Relaxed structures: GaAlN2

Shear strain was applied to GaAlN2 between [0001] and [1-100]. The strain is the decrease of the right angle between them, in hundredths of a radian. Only the atoms relaxed in the strained cells.

GaAlN2 (P3m1), +1.5% shear strain between [0001] and [1-100], relaxed in PBE (Quantum ESPRESSO):
{"group": "Cm", "cell": {"a": 5.498, "b": 3.174, "c": 10.282, "beta": 90.86}, "sites": [["Al", "2a", 0.3335, 0, 0.9964], ["Al", "2a", 0.4994, 0.5, 0.7534], ["Ga", "2a", 0.3322, 0, 0.5027], ["Ga", "2a", 0.4995, 0.5, 0.2461], ["N", "2a", 0.0001, 0, 0.5677], ["N", "2a", 0.001, 0, 0.0528], ["N", "2a", 0.3337, 0, 0.8106], ["N", "2a", 0.334, 0, 0.3103]]}

GaAlN2 (P3m1), +3% shear strain between [0001] and [1-100], relaxed in PBE (Quantum ESPRESSO):
{"group": "Cm", "cell": {"a": 5.499, "b": 3.174, "c": 10.282, "beta": 91.72}, "sites": [["Al", "2a", 0.3337, 0, 0.9964], ["Al", "2a", 0.4988, 0.5, 0.7534], ["Ga", "2a", 0.331, 0, 0.5027], ["Ga", "2a", 0.499, 0.5, 0.2461], ["N", "2a", 0, 0, 0.5677], ["N", "2a", 0.002, 0, 0.0528], ["N", "2a", 0.334, 0, 0.8106], ["N", "2a", 0.3347, 0, 0.3103]]}

GaAlN2 (P3m1), +4.5% shear strain between [0001] and [1-100], relaxed in PBE (Quantum ESPRESSO):
{"group": "Cm", "cell": {"a": 5.499, "b": 3.174, "c": 10.284, "beta": 92.58}, "sites": [["Al", "2a", 0.3339, 0, 0.9964], ["Al", "2a", 0.4982, 0.5, 0.7534], ["Ga", "2a", 0.3298, 0, 0.5026], ["Ga", "2a", 0.4985, 0.5, 0.2461], ["N", "2a", 0.0029, 0, 0.0529], ["N", "2a", 0.3345, 0, 0.8106], ["N", "2a", 0.3356, 0, 0.3103], ["N", "2a", 0.4999, 0.5, 0.5677]]}
